Relaxed structures: InGaZnO4

The amount of N in InGaZnO4 was varied, by putting it in place of one O atom (next to 3 In and 1 Zn) in cells of 28 and 7 atoms. In each cell the atoms and the lattice relaxed.

InGaZnO4 (R3m), relaxed in SCAN (VASP):
{"group": "R3m", "cell": {"a": 3.31, "c": 25.76}, "sites": [["Ga", "3a", 0, 0, 0.7872], ["In", "3a", 0, 0, 0.003], ["O", "3a", 0, 0, 0.121], ["O", "3a", 0, 0, 0.2951], ["O", "3a", 0, 0, 0.7113], ["O", "3a", 0, 0, 0.8636], ["Zn", "3a", 0, 0, 0.2188]]}

InGaZnO4 (R3m), relaxed in PBE+D4 (CP2K):
{"group": "R3m", "cell": {"a": 3.35, "c": 25.999}, "sites": [["Ga", "3a", 0, 0, 0.7872], ["In", "3a", 0, 0, 0.003], ["O", "3a", 0, 0, 0.1211], ["O", "3a", 0, 0, 0.295], ["O", "3a", 0, 0, 0.7113], ["O", "3a", 0, 0, 0.8637], ["Zn", "3a", 0, 0, 0.2186]]}

N substituting for O (next to 3 In and 1 Zn) in InGaZnO4 (R3m), 6.25% N, spin-polarized, relaxed in PBEsol (VASP):
{"group": "R3m", "cell": {"a": 6.634, "c": 25.892}, "sites": [["Ga", "3a", 0, 0, 0.7868], ["Ga", "9b", 0.0001, 0.5, 0.7872], ["In", "3a", 0, 0, 0.0026], ["In", "9b", 0.0017, 0.5009, 0.0029], ["N", "3a", 0, 0, 0.294], ["O", "3a", 0, 0, 0.1234], ["O", "3a", 0, 0, 0.7103], ["O", "3a", 0, 0, 0.8634], ["O", "9b", 0.0046, 0.5023, 0.7121], ["O", "9b", 0.167, 0.3339, 0.6283], ["O", "9b", 0.1672, 0.3343, 0.454], ["O", "9b", 0.1678, 0.3357, 0.1966], ["Zn", "3a", 0, 0, 0.2196], ["Zn", "9b", 0.1668, 0.3336, 0.5522]]}

N substituting for O (next to 3 In and 1 Zn) in InGaZnO4 (R3m), 25% N, spin-polarized, relaxed in PBEsol (VASP):
7
Lattice="1.6509 -2.8595 0 -1.6509 -2.8595 0 0 1.9063 -8.8018" pbc="T T T"
N 0 0 -7.747
Zn 0 0 -5.812
O 0 -3.813 -5.148
Ga 0 -3.813 -3.193
O 0 0 -3.174
O 0 -3.813 -1.215
In 0 0 -0.116

N substituting for O (next to 3 In and 1 Zn) in InGaZnO4 (R3m), 25% N, spin-polarized, relaxed in SCAN (VASP):
7
Lattice="1.6469 -2.8525 0 -1.6469 -2.8525 0 0 1.9017 -8.8271" pbc="T T T"
N 0 0 -7.766
Zn 0 0 -5.823
O 0 -3.803 -5.155
Ga 0 -3.803 -3.202
O 0 0 -3.171
O 0 -3.803 -1.221
In 0 0 -0.143

N substituting for O (next to 3 In and 1 Zn) in InGaZnO4 (R3m), 25% N, spin-polarized, relaxed in PBE+D4 (CP2K):
7
Lattice="1.6663 -2.8861 0 -1.6663 -2.8861 0 0 1.924 -8.8837" pbc="T T T"
N 0 0 -7.815
Zn 0 0 -5.861
O 0 -3.848 -5.194
Ga 0 -3.848 -3.226
O 0 0 -3.196
O 0 -3.848 -1.228
In 0 0 -0.13
